Relaxed structures: Zr3GaO

One point defect at a time was put into Zr3GaO: O vacancy; Ga vacancy. The perfect cell has 30 atoms. Its lattice was held, and the atoms relaxed.

A neutral O vacancy in Zr3GaO (Cmcm), 30-atom cell, relaxed in r2SCAN:
{"group": "C2/m", "cell": {"a": 11.17, "b": 10.451, "c": 8.709, "beta": 90.0}, "sites": [["Ga", "4i", 0.2453, 0, 0.7546], ["Ga", "8j", 0.247, 0.1651, 0.2537], ["O", "2c", 0, 0, 0.5], ["O", "4g", 0, 0.3376, 0], ["O", "4h", 0, 0.3324, 0.5], ["Zr", "4i", 0.048, 0, 0.2363], ["Zr", "4i", 0.1314, 0.5, 0.548], ["Zr", "4i", 0.1336, 0.5, 0.9499], ["Zr", "8j", 0.0556, 0.3357, 0.2505], ["Zr", "8j", 0.1311, 0.1653, 0.5444], ["Zr", "8j", 0.1345, 0.1786, 0.9539]]}

A neutral O vacancy in Zr3GaO (Cmcm), 30-atom cell, relaxed in PBEsol:
{"group": "C2/m", "cell": {"a": 11.019, "b": 10.392, "c": 8.654, "beta": 90.0}, "sites": [["Ga", "4i", 0.2449, 0, 0.755], ["Ga", "8j", 0.2477, 0.1649, 0.2539], ["O", "2c", 0, 0, 0.5], ["O", "4g", 0, 0.337, 0], ["O", "4h", 0, 0.3325, 0.5], ["Zr", "4i", 0.0471, 0, 0.2362], ["Zr", "4i", 0.1304, 0.5, 0.5469], ["Zr", "4i", 0.1326, 0.5, 0.9506], ["Zr", "8j", 0.0545, 0.3356, 0.2505], ["Zr", "8j", 0.1303, 0.1652, 0.5441], ["Zr", "8j", 0.1344, 0.1788, 0.9547]]}

A neutral Ga vacancy in Zr3GaO (Cmcm), 30-atom cell, relaxed in r2SCAN:
{"group": "Amm2", "cell": {"a": 8.709, "b": 10.451, "c": 11.17}, "sites": [["Ga", "2a", 0, 0, 0.0848], ["Ga", "4d", 0, 0.165, 0.5777], ["Ga", "4e", 0.5, 0.1717, 0.0852], ["O", "4c", 0.2535, 0, 0.3325], ["O", "8f", 0.2495, 0.1697, 0.8356], ["Zr", "2a", 0, 0, 0.3826], ["Zr", "2b", 0.5, 0, 0.2709], ["Zr", "4c", 0.1912, 0, 0.7065], ["Zr", "4c", 0.3019, 0, 0.9651], ["Zr", "4d", 0, 0.1675, 0.8919], ["Zr", "4e", 0.5, 0.1585, 0.7752], ["Zr", "8f", 0.203, 0.1705, 0.201], ["Zr", "8f", 0.305, 0.1616, 0.4656]]}

A neutral Ga vacancy in Zr3GaO (Cmcm), 30-atom cell, relaxed in PBEsol:
{"group": "Amm2", "cell": {"a": 8.654, "b": 10.392, "c": 11.019}, "sites": [["Ga", "2a", 0, 0, 0.085], ["Ga", "4d", 0, 0.1666, 0.5787], ["Ga", "4e", 0.5, 0.1701, 0.0843], ["O", "4c", 0.253, 0, 0.333], ["O", "8f", 0.25, 0.1692, 0.8354], ["Zr", "2a", 0, 0, 0.3832], ["Zr", "2b", 0.5, 0, 0.2729], ["Zr", "4c", 0.1918, 0, 0.7066], ["Zr", "4c", 0.3004, 0, 0.9638], ["Zr", "4d", 0, 0.1673, 0.8899], ["Zr", "4e", 0.5, 0.1594, 0.7754], ["Zr", "8f", 0.2039, 0.1695, 0.2024], ["Zr", "8f", 0.304, 0.1624, 0.4649]]}
